Relaxed structures: MgB2

Superlattices of MgB2 and AuB2 were built with (0001) interfaces. Each has n planes of Mg and then n of Au, and n was varied. Each stands free: its atoms and lattice relaxed, so the two kinds of layer share one in-plane lattice. The two pure crystals are given unstrained, in the same structure.

MgB2 (P6/mmm), relaxed in WC (GPAW):
{"group": "P6/mmm", "cell": {"a": 3.065, "c": 3.499}, "sites": [["B", "2d", "1/3", "2/3", 0.5], ["Mg", "1a", 0, 0, 0]]}

MgB2 (P6/mmm), relaxed in TM (VASP):
{"group": "P6/mmm", "cell": {"a": 3.057, "c": 3.465}, "sites": [["B", "2d", "1/3", "2/3", 0.5], ["Mg", "1a", 0, 0, 0]]}

MgB2 (P6/mmm), relaxed in AM05 (SIESTA):
{"group": "P6/mmm", "cell": {"a": 3.086, "c": 3.503}, "sites": [["B", "2d", "1/3", "2/3", 0.5], ["Mg", "1a", 0, 0, 0]]}

MgAuB4 (P6/mmm), 1 + 1 superlattice, unstable to distortion according to a learned potential, relaxed in PBEsol (VASP):
{"group": "P6/mmm", "cell": {"a": 3.081, "c": 7.123}, "sites": [["Au", "1a", 0, 0, 0], ["B", "4h", "1/3", "2/3", 0.2637], ["Mg", "1b", 0, 0, 0.5]]}

MgAuB4 (P6/mmm), 1 + 1 superlattice, unstable to distortion according to a learned potential, relaxed in WC (GPAW):
{"group": "P6/mmm", "cell": {"a": 3.077, "c": 7.221}, "sites": [["Au", "1a", 0, 0, 0], ["B", "4h", "1/3", "2/3", 0.2664], ["Mg", "1b", 0, 0, 0.5]]}

MgAuB4 (P6/mmm), 1 + 1 superlattice, unstable to distortion according to a learned potential, relaxed in TM (VASP):
{"group": "P6/mmm", "cell": {"a": 3.07, "c": 7.122}, "sites": [["Au", "1a", 0, 0, 0], ["B", "4h", "1/3", "2/3", 0.2657], ["Mg", "1b", 0, 0, 0.5]]}

MgAuB4 (P6/mmm), 1 + 1 superlattice, unstable to distortion according to a learned potential, relaxed in AM05 (SIESTA):
{"group": "P6/mmm", "cell": {"a": 3.101, "c": 7.129}, "sites": [["Au", "1a", 0, 0, 0], ["B", "4h", "1/3", "2/3", 0.2621], ["Mg", "1b", 0, 0, 0.5]]}

MgAuB4 (P6/mmm), 2 + 2 superlattice, unstable to distortion according to a learned potential, relaxed in r2SCAN (VASP):
{"group": "P6/mmm", "cell": {"a": 3.053, "c": 15.023}, "sites": [["Au", "2e", 0, 0, 0.1417], ["B", "2c", "1/3", "2/3", 0], ["B", "2d", "1/3", "2/3", 0.5], ["B", "4h", "1/3", "2/3", 0.2711], ["Mg", "2e", 0, 0, 0.3851]]}

MgAuB4 (P6/mmm), 2 + 2 superlattice, unstable to distortion according to a learned potential, relaxed in PBEsol (VASP):
{"group": "P6/mmm", "cell": {"a": 3.05, "c": 14.778}, "sites": [["Au", "2e", 0, 0, 0.1392], ["B", "2c", "1/3", "2/3", 0], ["B", "2d", "1/3", "2/3", 0.5], ["B", "4h", "1/3", "2/3", 0.267], ["Mg", "2e", 0, 0, 0.3833]]}

MgAuB4 (P6/mmm), 2 + 2 superlattice, unstable to distortion according to a learned potential, relaxed in WC (GPAW):
{"group": "P6/mmm", "cell": {"a": 3.05, "c": 14.91}, "sites": [["Au", "2e", 0, 0, 0.1402], ["B", "2c", "1/3", "2/3", 0], ["B", "2d", "1/3", "2/3", 0.5], ["B", "4h", "1/3", "2/3", 0.269], ["Mg", "2e", 0, 0, 0.3842]]}

MgAuB4 (P6/mmm), 2 + 2 superlattice, unstable to distortion according to a learned potential, relaxed in TM (VASP):
{"group": "P6/mmm", "cell": {"a": 3.042, "c": 14.746}, "sites": [["Au", "2e", 0, 0, 0.1395], ["B", "2c", "1/3", "2/3", 0], ["B", "2d", "1/3", "2/3", 0.5], ["B", "4h", "1/3", "2/3", 0.2682], ["Mg", "2e", 0, 0, 0.3838]]}

MgAuB4 (P6/mmm), 2 + 2 superlattice, unstable to distortion according to a learned potential, relaxed in AM05 (SIESTA):
{"group": "P6/mmm", "cell": {"a": 3.073, "c": 14.754}, "sites": [["Au", "2e", 0, 0, 0.1382], ["B", "2c", "1/3", "2/3", 0], ["B", "2d", "1/3", "2/3", 0.5], ["B", "4h", "1/3", "2/3", 0.2655], ["Mg", "2e", 0, 0, 0.3829]]}

AuB2 (P6/mmm), unstable to distortion according to a learned potential, relaxed in r2SCAN (VASP):
{"group": "P6/mmm", "cell": {"a": 2.995, "c": 4.253}, "sites": [["Au", "1a", 0, 0, 0], ["B", "2d", "1/3", "2/3", 0.5]]}

AuB2 (P6/mmm), unstable to distortion according to a learned potential, relaxed in PBEsol (VASP):
{"group": "P6/mmm", "cell": {"a": 3.001, "c": 4.077}, "sites": [["Au", "1a", 0, 0, 0], ["B", "2d", "1/3", "2/3", 0.5]]}

AuB2 (P6/mmm), unstable to distortion according to a learned potential, relaxed in WC (GPAW):
{"group": "P6/mmm", "cell": {"a": 3.0, "c": 4.144}, "sites": [["Au", "1a", 0, 0, 0], ["B", "2d", "1/3", "2/3", 0.5]]}

AuB2 (P6/mmm), unstable to distortion according to a learned potential, relaxed in TM (VASP):
{"group": "P6/mmm", "cell": {"a": 2.995, "c": 4.08}, "sites": [["Au", "1a", 0, 0, 0], ["B", "2d", "1/3", "2/3", 0.5]]}

AuB2 (P6/mmm), unstable to distortion according to a learned potential, relaxed in AM05 (SIESTA):
{"group": "P6/mmm", "cell": {"a": 3.029, "c": 4.032}, "sites": [["Au", "1a", 0, 0, 0], ["B", "2d", "1/3", "2/3", 0.5]]}
